Relaxed structures: BaFCl

In BaFCl, every Ba atom was replaced by Ca, Sr or Pb. Each began in the structure of BaFCl, and the atoms and the lattice relaxed within its symmetry.

CaFCl (P4/nmm), relaxed in PBE (SIESTA):
{"group": "P4/nmm", "origin": 2, "cell": {"a": 3.922, "c": 6.818}, "sites": [["Ca", "2c", 0.25, 0.25, 0.8049], ["Cl", "2c", 0.25, 0.25, 0.3576], ["F", "2a", 0.25, 0.75, 0]]}

SrFCl (P4/nmm), relaxed in PBE (SIESTA):
{"group": "P4/nmm", "origin": 2, "cell": {"a": 4.153, "c": 7.002}, "sites": [["Cl", "2c", 0.25, 0.25, 0.3573], ["F", "2a", 0.25, 0.75, 0], ["Sr", "2c", 0.25, 0.25, 0.7993]]}

PbFCl (P4/nmm), relaxed in PBE (SIESTA):
{"group": "P4/nmm", "origin": 2, "cell": {"a": 4.143, "c": 7.256}, "sites": [["Cl", "2c", 0.25, 0.25, 0.3542], ["F", "2a", 0.25, 0.75, 0], ["Pb", "2c", 0.25, 0.25, 0.7924]]}

PbFCl (P4/nmm), held on the lattice of BaFCl, relaxed in r2SCAN (VASP):
{"group": "P4/nmm", "origin": 2, "cell": {"a": 4.4, "c": 7.228}, "sites": [["Cl", "2c", 0.25, 0.25, 0.3389], ["F", "2a", 0.25, 0.75, 0], ["Pb", "2c", 0.25, 0.25, 0.8067]]}

PbFCl (P4/nmm), held on the lattice of BaFCl, relaxed in PBE (SIESTA):
{"group": "P4/nmm", "origin": 2, "cell": {"a": 4.401, "c": 7.286}, "sites": [["Cl", "2c", 0.25, 0.25, 0.346], ["F", "2a", 0.25, 0.75, 0], ["Pb", "2c", 0.25, 0.25, 0.8015]]}
